Relaxed structures: GaAl2As3

Films of GaAl2As3 with (100) faces were cut to different thicknesses. Each has the bulk's composition, and bare surfaces. Indices refer to the conventional cell of the ordered crystal (I-4m2). On the cubic axes of the simpler crystal in which Al and Ga aren't told apart, (100) is of the type {110}. The in-plane lattice was held at the bulk's, and all atoms relaxed.

The (100) surface of GaAl2As3 (I-4m2), 4.1 Å film, relaxed in PBE (GPAW):
12
Lattice="4.0662 0 0 0 17.2153 0 0 0 15.0331" pbc="T T F"
As 0 13.116 6.055
As 0 1.779 6.34
As 0 7.31 6.405
Al 2.033 14.076 7.053
Ga 2.033 8.37 7.332
Al 2.033 2.692 7.388
Al 0 11.299 7.645
Ga 0 16.978 7.701
Al 0 5.468 7.98
As 2.033 15.917 8.628
As 2.033 10.387 8.693
As 2.033 4.508 8.978

The (100) surface of GaAl2As3 (I-4m2), 6.1 Å film, relaxed in PBE (GPAW):
18
Lattice="4.0662 0 0 0 17.2153 0 0 0 17.0662" pbc="T T F"
As 0 1.424 6.252
As 0 7.129 6.28
As 0 12.901 6.278
Al 2.033 2.649 6.886
Ga 2.033 8.383 6.905
Al 2.033 14.122 6.908
Ga 0 0.29 8.533
As 2.033 4.503 8.533
Al 0 5.985 8.533
As 2.033 10.28 8.533
Al 0 11.76 8.533
As 2.033 15.993 8.533
Al 2.033 2.649 10.18
Ga 2.033 8.383 10.161
Al 2.033 14.122 10.158
As 0 1.424 10.814
As 0 7.129 10.786
As 0 12.901 10.788

The (100) surface of GaAl2As3 (I-4m2), 8.1 Å film, relaxed in PBE (GPAW):
24
Lattice="4.0662 0 0 0 17.2153 0 0 0 19.0993" pbc="T T F"
As 0 7.129 6.25
As 0 12.907 6.247
As 0 1.419 6.251
Al 2.033 2.578 7.009
Ga 2.033 8.32 6.995
Al 2.033 14.052 7.013
Ga 0 0.166 8.421
Al 0 5.89 8.408
Al 0 11.651 8.39
As 2.033 4.445 8.598
As 2.033 10.211 8.574
As 2.033 15.915 8.602
As 0 1.604 10.525
As 0 7.307 10.497
As 0 13.052 10.501
Al 2.033 3.044 10.709
Ga 2.033 8.774 10.678
Al 2.033 14.498 10.691
Al 0 5.445 12.086
Al 0 11.186 12.09
Ga 0 16.928 12.105
As 2.033 10.026 12.849
As 2.033 15.737 12.849
As 2.033 4.299 12.853
